Relaxed structures: Hg3S2Se

In Hg3S2Se, one Hg atom in 18 (site 1 of 3) was replaced by Ga, In or Sb. All runs used one cell of 36 atoms, in which the atoms and the lattice relaxed.

Ga substituting for Hg (site 1 of 3) in Hg3S2Se (Cc), 1 in 18, relaxed in r2SCAN:
36
Lattice="1.214 -6.3615 6.9293 1.2171 6.3651 6.9322 -9.8116 -0.0008 6.9113" pbc="T T T"
S -0.031 1.062 2.603
Hg -1.219 -1.051 3.474
S -1.29 -1.059 6.043
Se -5.001 1.076 5.981
S -1.293 3.157 6.044
Hg -6.225 -1.154 6.838
Hg 1.167 -1.199 6.81
Hg -2.496 1.044 6.918
Hg 1.14 3.311 6.866
Hg -2.488 -3.126 7
S 1.154 3.225 9.444
Se -6.175 -1.083 9.492
Se 1.115 -1.06 9.467
S -2.522 1.06 9.496
S -6.184 3.224 9.486
S -2.543 -3.095 9.56
Se -2.547 5.233 9.577
Hg -3.763 -5.228 10.233
Hg -7.476 -3.265 10.278
Hg -7.404 1.131 10.312
Hg -0.094 1.176 10.306
Hg -0.105 -3.252 10.401
Hg -3.7 -0.983 10.48
Hg -3.816 3.039 10.452
S -7.399 -3.247 12.854
S -7.402 5.338 12.867
Se -7.244 1.075 13.026
Se -0.067 1.077 12.975
S -3.852 -0.86 13.085
S -3.827 2.953 13.069
Ga -4.93 1.061 13.833
Hg -8.574 -5.313 13.877
Hg -5.033 -3.113 13.853
Hg -1.291 -1.116 13.854
S -4.971 1.054 16.152
Hg -6.201 -1.041 17.226

Ga substituting for Hg (site 1 of 3) in Hg3S2Se (Cc), 1 in 18, relaxed in PBEsol:
36
Lattice="1.2077 -6.3105 6.8651 1.2108 6.3125 6.8663 -9.7272 -0.0017 6.8405" pbc="T T T"
S -0.032 1.051 2.578
Hg -1.203 -1.043 3.444
Se -4.953 1.065 5.933
S -1.278 -1.056 5.99
S -1.278 3.134 5.989
Hg 1.155 -1.183 6.748
Hg -6.178 -1.147 6.766
Hg -2.46 1.038 6.846
Hg 1.133 3.276 6.812
Hg -2.489 -3.103 6.92
Se -6.123 -1.075 9.401
Se 1.118 -1.056 9.384
S -2.492 1.052 9.404
S -6.125 3.194 9.39
S 1.15 3.194 9.365
S -2.51 -3.077 9.465
Se -2.514 5.197 9.48
Hg -3.728 -5.183 10.145
Hg -7.41 -3.241 10.186
Hg -7.345 1.126 10.206
Hg -0.087 1.156 10.211
Hg -0.097 -3.228 10.305
Hg -3.773 3.023 10.336
Hg -3.661 -0.982 10.356
S -7.333 -3.22 12.738
S -7.34 5.289 12.747
S -3.802 -0.874 12.944
Se -7.196 1.064 12.894
Se -0.058 1.067 12.856
S -3.781 2.948 12.933
Hg -8.497 -5.27 13.737
Hg -4.984 -3.082 13.711
Hg -1.289 -1.108 13.709
Ga -4.88 1.049 13.7
S -4.92 1.044 16.023
Hg -6.128 -1.036 17.064

In substituting for Hg (site 1 of 3) in Hg3S2Se (Cc), 1 in 18, relaxed in r2SCAN:
36
Lattice="1.2184 -6.3937 6.9617 1.2208 6.3946 6.9622 -9.8515 -0.0016 6.9436" pbc="T T T"
S -0.05 1.061 2.597
Hg -1.223 -1.057 3.492
Se -4.988 1.08 6.036
S -1.299 -1.059 6.063
S -1.296 3.163 6.059
Hg 1.136 -1.22 6.873
Hg -6.249 -1.123 6.878
Hg 1.115 3.342 6.936
Hg 1.212 -5.34 6.989
Hg -2.497 -3.13 7.001
Hg -2.472 1.053 6.971
Se -6.21 -1.092 9.54
Se 1.13 -1.07 9.53
S -2.529 1.065 9.544
S -6.215 3.238 9.528
S 1.16 3.237 9.51
S -2.53 -3.143 9.568
Se -2.538 5.292 9.579
Hg -3.756 -5.249 10.328
Hg -7.454 1.138 10.307
Hg -7.519 -3.257 10.392
Hg -0.094 -3.272 10.442
Hg -3.699 -1.028 10.444
Hg -0.091 1.172 10.351
Hg -3.81 3.099 10.42
S -7.44 -3.259 12.964
Se -7.434 1.079 13.028
Se -0.078 1.082 13.021
S -7.443 5.355 12.974
S -3.799 -1.004 13.064
S -3.779 3.102 13.051
Hg -5.052 -3.16 13.917
Hg -1.279 -1.138 13.883
In -4.966 1.06 13.895
S -5 1.056 16.403
Hg -6.231 -1.081 17.37

In substituting for Hg (site 1 of 3) in Hg3S2Se (Cc), 1 in 18, relaxed in PBEsol:
36
Lattice="1.2116 -6.3404 6.8967 1.2135 6.3407 6.8966 -9.7657 -0.0014 6.8734" pbc="T T T"
S -0.051 1.053 2.572
Hg -1.209 -1.045 3.458
S -1.286 -1.053 6.007
Se -4.943 1.069 5.982
S -1.28 3.137 6.004
Hg 1.125 -1.204 6.812
Hg -6.201 -1.118 6.804
Hg 1.211 -5.296 6.919
Hg -2.485 -3.106 6.927
Hg -2.443 1.045 6.896
Hg 1.11 3.302 6.879
Se -6.155 -1.08 9.447
Se 1.13 -1.061 9.448
S -6.156 3.208 9.434
S 1.154 3.209 9.429
S -2.5 -3.118 9.475
S -2.5 1.056 9.45
Se -2.509 5.251 9.486
Hg -3.721 -5.202 10.231
Hg -7.394 1.132 10.206
Hg -7.451 -3.227 10.294
Hg -0.09 -3.244 10.345
Hg -3.662 -1.021 10.332
Hg -0.088 1.158 10.255
Hg -3.771 3.074 10.313
S -7.374 -3.229 12.844
S -3.751 -1.012 12.929
Se -7.379 1.067 12.899
Se -0.068 1.07 12.903
S -3.734 3.092 12.918
S -7.38 5.305 12.851
Hg -1.273 -1.13 13.743
Hg -5.004 -3.13 13.778
In -4.914 1.05 13.762
S -4.95 1.049 16.268
Hg -6.158 -1.071 17.202

Sb substituting for Hg (site 1 of 3) in Hg3S2Se (Cc), 1 in 18, relaxed in r2SCAN:
36
Lattice="1.1412 -6.2971 6.9063 1.1554 6.531 7.1189 -9.8513 0.1054 7.0945" pbc="T T T"
S -0.003 1.101 2.697
Hg -1.387 -0.927 3.479
S -1.323 -0.959 6.073
Se -4.987 1.113 6.18
S -1.236 3.226 6.164
Hg -2.545 -3.05 6.897
Hg 1.091 -5.263 7.039
Hg 1.087 -1.039 7.005
Hg -6.404 -0.972 7.068
Hg -2.438 1.15 7.06
S -2.554 -3.172 9.487
Se 0.99 -0.881 9.632
S -2.617 1.222 9.634
Se -6.257 -0.949 9.699
S -6.293 3.506 9.655
S 0.958 3.469 9.656
Se -2.722 5.518 9.692
Hg -3.613 -1.039 10.268
Hg -3.996 -5.099 10.439
Hg -0.16 -3.153 10.49
Hg -7.352 1.34 10.451
Hg -0.189 1.354 10.533
Hg -3.88 3.256 10.515
Hg -7.797 -2.88 10.766
S -3.798 -1.036 12.845
Se -0.231 1.237 13.179
S -3.96 3.381 13.222
S -7.577 5.614 13.216
S -7.549 -3.019 13.257
Se -7.275 1.315 13.273
Hg -5.054 -2.965 13.946
Hg -1.466 -1.069 13.91
Sb -4.799 1.207 14.249
Hg -8.676 3.531 14.197
S -5.32 1.593 16.844
Hg -6.326 -0.703 17.533

Sb substituting for Hg (site 1 of 3) in Hg3S2Se (Cc), 1 in 18, relaxed in PBEsol:
36
Lattice="1.1601 -6.349 6.9216 1.1568 6.4033 6.9721 -9.7528 0.03 6.9976" pbc="T T T"
S -0.03 1.067 2.645
Hg -1.277 -1.003 3.484
S -1.274 -1.011 6.043
Se -4.93 1.09 6.069
S -1.25 3.145 6.056
Hg -2.517 -3.061 6.901
Hg 1.127 -1.118 6.929
Hg -6.249 -1.04 6.906
Hg 1.121 -5.301 7.017
Hg -2.418 1.075 6.973
Hg 1.123 3.323 7.01
S -2.556 -3.188 9.469
Se 0.998 -1.025 9.549
S -2.568 1.1 9.525
S -6.218 3.305 9.544
S 1.013 3.281 9.546
Se -2.602 5.385 9.519
Se -6.216 -1.064 9.551
Hg -3.881 -5.191 10.346
Hg -3.663 -1.063 10.257
Hg -3.793 3.172 10.317
Hg -0.175 -3.258 10.412
Hg -7.333 1.184 10.366
Hg -0.166 1.205 10.41
Hg -7.571 -3.117 10.56
S -3.78 -1.175 12.844
S -3.806 3.317 12.937
Se -0.197 1.107 13.042
S -7.466 -3.173 13.077
Se -7.224 1.147 13.109
S -7.48 5.402 13.06
Hg -1.385 -1.169 13.78
Hg -5.062 -3.142 13.904
Sb -4.696 1.087 14.01
S -5.194 1.183 16.663
Hg -6.283 -1.028 17.441
